Crystal record: Ta4Se3S5 (P3m1)

This crystal was derived from PdSe2 (P-3m1) by replacing 62.5% of the Se by S in an ordered pattern, then replacing Pd by Ta.

Structure relaxed by r2SCAN+D3(BJ) in our DFT code. Relaxed separately: the hybrid HSE06+D3(BJ) (our DFT code) and rVV10 (our DFT code).

Computing times, on virtual CPUs of a shared AMD EPYC server
Method | k-points | One run
r2SCAN+D3(BJ) (our DFT code) | 6×5×5 | 89 s on 1 CPU
rVV10 (our DFT code) | 6×5×5 | 58 s on 1 CPU
r2SCAN+rVV10 (VASP) | 6×5×5 | not given
mBEEF (VASP) | 6×5×5 | not given
sX-LDA (VASP) | 4×3×3 | not given
HSE06+D3(BJ) (our DFT code) | 6×5×5 | 3.8 min on 6 CPUs
One run is the wall time to compute the 12-atom cell from scratch, at fixed geometry with those k-points, plus any analysis of its bands, orbitals and charges, which differs between methods.

The cell's proportions changed by 35% as it relaxed. The formation energy's elemental references include the S8 molecule. HSE06+D3(BJ) (our DFT code): In tests on layered crystals, this functional made a layer's own lattice about 1% too small, and put the layers about 3% too close. HSE06+D3(BJ) tends to make a metal's bands too wide and its moments too large, so a GGA is often nearer to measurement. The density of states is a broadened average over interpolated bands, and can be 20% or more from the value at the Fermi level itself.

The crystal is trigonal (P3m1). Its primitive cell in POSCAR format:
Ta4Se3S5
1.0
0 0 6.0924
6.8155 0 0
3.4077 5.9024 0
S Se Ta
5 3 4
Direct
0.2534 0.8329 0.3336
0.2481 0.8333 0.8333
0.2534 0.3336 0.3336
0.2534 0.3336 0.8329
0.7604 0.1667 0.1667
0.7332 0.166 0.667
0.7332 0.667 0.166
0.7332 0.667 0.667
0.0079 0.0021 0.0021
0.0079 0.0021 0.4959
0.0079 0.4959 0.0021
0.0078 0.5 0.5

Property | r2SCAN+D3(BJ) | HSE06+D3(BJ) | rVV10
Formation energy (eV/atom) | −1.129 | −1.118 | −0.978
Volume per atom (Å³) | 20.42 | 18.85 | 21.06
Bulk modulus (GPa) | n/a | n/a | 45
Density of states within 0.4 eV of E_F (states/eV per atom) | 0.46 | 0.36 | 0.50
Shear modulus (GPa) | n/a | n/a | 29
Highest phonon at Γ (cm⁻¹) | 365 | 385 | 343

It has no band gap in r2SCAN+D3(BJ), and the states at the Fermi level are mainly Ta d. It has none in HSE06+D3(BJ) either.

At 0 K, r2SCAN+D3(BJ) finds no imaginary vibration at the zone centre.